Computed properties of Y3Sc2InN6 (Cmmm)

The starting structure is that of ScN (Fm-3m), with 1/2 of the Sc replaced by Y and 1/6 of the Sc replaced by In in one ordered arrangement.

Method
Structure relaxed by HSE06 in the program VASP. Relaxed separately: r2SCAN (VASP) and the machine-learned potential PET-OMAD-S.

Computing times, on virtual CPUs of a shared Intel Xeon server
Method | k-points | One run
HSE06 (VASP) | 3×3×3 | 12 min on 16 CPUs
r2SCAN (VASP) | 6×6×5 | 5.1 min on 2 CPUs
TPSS (VASP) | 6×6×5 | 5.7 min on 2 CPUs
B3PW91 (VASP) | 3×3×3 | 6.5 min on 16 CPUs
PET-OMAD-S | n/a | under 1 s on 1 CPU
One run is the wall time to compute the 12-atom cell from scratch, at fixed geometry with those k-points, plus any analysis of its bands, orbitals and charges, which differs between methods. Semilocal runs correct the energies, forces and stresses of HSE06 (VASP) for a coarse k-mesh, and a single run's time leaves them out.

The HSE06 k-mesh is coarse, which can put its gap about 0.05 eV off.

Properties
Band gap (eV): HSE06 gives 1.47, r2SCAN gives 0.85
Formation energy (eV/atom): HSE06 gives −1.547, r2SCAN gives −1.672, PET-OMAD-S gives −1.540
Volume per atom (Å³): HSE06 gives 13.22, r2SCAN gives 13.38, PET-OMAD-S gives 13.08
Bulk modulus (GPa): r2SCAN gives 178

In HSE06 the gap is indirect; the valence edge is mainly N p. Local-orbital LDA in the program SIESTA disagrees on the band gap, giving 0.31 eV. SG4 typically makes a semiconductor's gap 1.2 eV too narrow. SG4 in the program VASP disagrees on the band gap, giving 0.33 eV.

Stability
At 0 K, PBEsol in the program Quantum ESPRESSO finds it unstable, with imaginary vibration at the zone centre (down to 102i cm⁻¹).

Structure
The crystal is orthorhombic (Cmmm). Its primitive cell in extended XYZ format, in Å:
12
Lattice="2.3673 -7.1176 0 2.3673 7.1176 0 0 0 4.7088" pbc="T T T"
N 2.367 0 2.354
N 0 0 0
N 2.367 -4.756 2.354
N 2.367 2.478 0
N 2.367 4.756 2.354
N 2.367 -2.478 0
Sc 2.367 4.713 0
Sc 2.367 -4.713 0
Y 2.367 -2.37 2.354
Y 0 0 2.354
Y 2.367 2.37 2.354
In 2.367 0 0